Relaxed structures: In2Al2BN5

Hydrostatic pressure was applied to In2Al2BN5. The atoms and the lattice relaxed at each pressure.

In2Al2BN5 (R3m), at 3 GPa, relaxed in PBE (VASP):
{"group": "R3m", "cell": {"a": 3.181, "c": 39.63}, "sites": [["Al", "3a", 0, 0, 0.1985], ["Al", "3a", 0, 0, 0.8017], ["B", "3a", 0, 0, 0.0037], ["In", "3a", 0, 0, 0.3984], ["In", "3a", 0, 0, 0.6032], ["N", "3a", 0, 0, 0.0407], ["N", "3a", 0, 0, 0.2447], ["N", "3a", 0, 0, 0.4527], ["N", "3a", 0, 0, 0.6576], ["N", "3a", 0, 0, 0.8488]]}

In2Al2BN5 (R3m), at 6 GPa, relaxed in PBE (VASP):
{"group": "R3m", "cell": {"a": 3.16, "c": 39.486}, "sites": [["Al", "3a", 0, 0, 0.1984], ["Al", "3a", 0, 0, 0.8017], ["B", "3a", 0, 0, 0.0035], ["In", "3a", 0, 0, 0.3986], ["In", "3a", 0, 0, 0.6033], ["N", "3a", 0, 0, 0.0407], ["N", "3a", 0, 0, 0.2447], ["N", "3a", 0, 0, 0.4527], ["N", "3a", 0, 0, 0.6577], ["N", "3a", 0, 0, 0.8487]]}

In2Al2BN5 (R3m), at 12 GPa, relaxed in PBE (VASP):
{"group": "R3m", "cell": {"a": 3.122, "c": 39.233}, "sites": [["Al", "3a", 0, 0, 0.1982], ["Al", "3a", 0, 0, 0.8016], ["B", "3a", 0, 0, 0.9967], ["In", "3a", 0, 0, 0.3965], ["In", "3a", 0, 0, 0.6012], ["N", "3a", 0, 0, 0.1513], ["N", "3a", 0, 0, 0.3423], ["N", "3a", 0, 0, 0.5473], ["N", "3a", 0, 0, 0.7555], ["N", "3a", 0, 0, 0.9594]]}
